Relaxed structures: In2GeSTe2

In In2GeSTe2, every Ge atom was replaced by Si or Sn. Each began in the structure of In2GeSTe2, and the atoms and the lattice relaxed within its symmetry.

In2GeSTe2 (P3m1), relaxed in r2SCAN (our DFT code):
{"group": "P3m1", "cell": {"a": 4.157, "c": 10.972}, "sites": [["Ge", "1b", "1/3", "2/3", 0.9893], ["In", "1a", 0, 0, 0.3431], ["In", "1c", "2/3", "1/3", 0.7], ["S", "1a", 0, 0, 0.814], ["Te", "1b", "1/3", "2/3", 0.528], ["Te", "1c", "2/3", "1/3", 0.1256]]}

In2GeSTe2 (P3m1), relaxed in PBEsol (our DFT code):
{"group": "P3m1", "cell": {"a": 4.162, "c": 10.236}, "sites": [["Ge", "1b", "1/3", "2/3", 0.9801], ["In", "1a", 0, 0, 0.3339], ["In", "1c", "2/3", "1/3", 0.7002], ["S", "1a", 0, 0, 0.8344], ["Te", "1b", "1/3", "2/3", 0.516], ["Te", "1c", "2/3", "1/3", 0.1353]]}

In2GeSTe2 (P3m1), relaxed in optPBE-vdW (VASP):
{"group": "P3m1", "cell": {"a": 4.223, "c": 11.073}, "sites": [["Ge", "1b", "1/3", "2/3", 0.9855], ["In", "1a", 0, 0, 0.3395], ["In", "1c", "2/3", "1/3", 0.6997], ["S", "1a", 0, 0, 0.8196], ["Te", "1b", "1/3", "2/3", 0.5315], ["Te", "1c", "2/3", "1/3", 0.1242]]}

In2GeSTe2 (P3m1), relaxed in HSE06 (our DFT code):
{"group": "P3m1", "cell": {"a": 4.129, "c": 11.192}, "sites": [["Ge", "1b", "1/3", "2/3", 0.9847], ["In", "1a", 0, 0, 0.3435], ["In", "1c", "2/3", "1/3", 0.7016], ["S", "1a", 0, 0, 0.8139], ["Te", "1b", "1/3", "2/3", 0.5377], ["Te", "1c", "2/3", "1/3", 0.1185]]}

In2SiSTe2 (P3m1), unstable to distortion according to a learned potential, relaxed in PBEsol (our DFT code) (doubtful: it relaxed to a cell whose proportions differ from the given one's by over 8%):
{"group": "P3m1", "cell": {"a": 4.087, "c": 10.297}, "sites": [["In", "1a", 0, 0, 0.3319], ["In", "1c", "2/3", "1/3", 0.7045], ["S", "1a", 0, 0, 0.8444], ["Si", "1b", "1/3", "2/3", 0.9759], ["Te", "1b", "1/3", "2/3", 0.5207], ["Te", "1c", "2/3", "1/3", 0.1226]]}

In2SiSTe2 (P3m1), unstable to distortion according to a learned potential, relaxed in optPBE-vdW (VASP):
{"group": "P3m1", "cell": {"a": 4.161, "c": 11.134}, "sites": [["In", "1a", 0, 0, 0.3411], ["In", "1c", "2/3", "1/3", 0.7051], ["S", "1a", 0, 0, 0.8267], ["Si", "1b", "1/3", "2/3", 0.9802], ["Te", "1b", "1/3", "2/3", 0.5351], ["Te", "1c", "2/3", "1/3", 0.1119]]}

In2SiSTe2 (P3m1), unstable to distortion according to a learned potential, relaxed in HSE06 (our DFT code):
{"group": "P3m1", "cell": {"a": 4.058, "c": 11.312}, "sites": [["In", "1a", 0, 0, 0.3506], ["In", "1c", "2/3", "1/3", 0.7084], ["S", "1a", 0, 0, 0.8206], ["Si", "1b", "1/3", "2/3", 0.9766], ["Te", "1b", "1/3", "2/3", 0.5413], ["Te", "1c", "2/3", "1/3", 0.1025]]}

In2SnSTe2 (P3m1), relaxed in optPBE-vdW (VASP):
{"group": "P3m1", "cell": {"a": 4.372, "c": 10.976}, "sites": [["In", "1a", 0, 0, 0.333], ["In", "1c", "2/3", "1/3", 0.6895], ["S", "1a", 0, 0, 0.8474], ["Sn", "1b", "1/3", "2/3", 0.9762], ["Te", "1b", "1/3", "2/3", 0.4854], ["Te", "1c", "2/3", "1/3", 0.1684]]}

In2SnSTe2 (P3m1), relaxed in HSE06 (our DFT code):
{"group": "P3m1", "cell": {"a": 4.297, "c": 11.01}, "sites": [["In", "1a", 0, 0, 0.3295], ["In", "1c", "2/3", "1/3", 0.6915], ["S", "1a", 0, 0, 0.8538], ["Sn", "1b", "1/3", "2/3", 0.9783], ["Te", "1b", "1/3", "2/3", 0.4758], ["Te", "1c", "2/3", "1/3", 0.1712]]}

In2SnSTe2 (P3m1), held on the lattice of In2GeSTe2, relaxed in PBEsol (our DFT code):
{"group": "P3m1", "cell": {"a": 4.162, "c": 10.237}, "sites": [["In", "1a", 0, 0, 0.3376], ["In", "1c", "2/3", "1/3", 0.6891], ["S", "1a", 0, 0, 0.8302], ["Sn", "1b", "1/3", "2/3", 0.9751], ["Te", "1b", "1/3", "2/3", 0.5103], ["Te", "1c", "2/3", "1/3", 0.1577]]}

In2SnSTe2 (P3m1), held on the lattice of In2GeSTe2, relaxed in optPBE-vdW (VASP):
{"group": "P3m1", "cell": {"a": 4.223, "c": 11.076}, "sites": [["In", "1a", 0, 0, 0.3342], ["In", "1c", "2/3", "1/3", 0.6875], ["S", "1a", 0, 0, 0.8427], ["Sn", "1b", "1/3", "2/3", 0.9775], ["Te", "1b", "1/3", "2/3", 0.4908], ["Te", "1c", "2/3", "1/3", 0.1673]]}

In2SnSTe2 (P3m1), held on the lattice of In2GeSTe2, relaxed in HSE06 (our DFT code):
{"group": "P3m1", "cell": {"a": 4.131, "c": 11.167}, "sites": [["In", "1a", 0, 0, 0.3413], ["In", "1c", "2/3", "1/3", 0.6905], ["S", "1a", 0, 0, 0.8105], ["Sn", "1b", "1/3", "2/3", 0.9831], ["Te", "1b", "1/3", "2/3", 0.5323], ["Te", "1c", "2/3", "1/3", 0.1424]]}
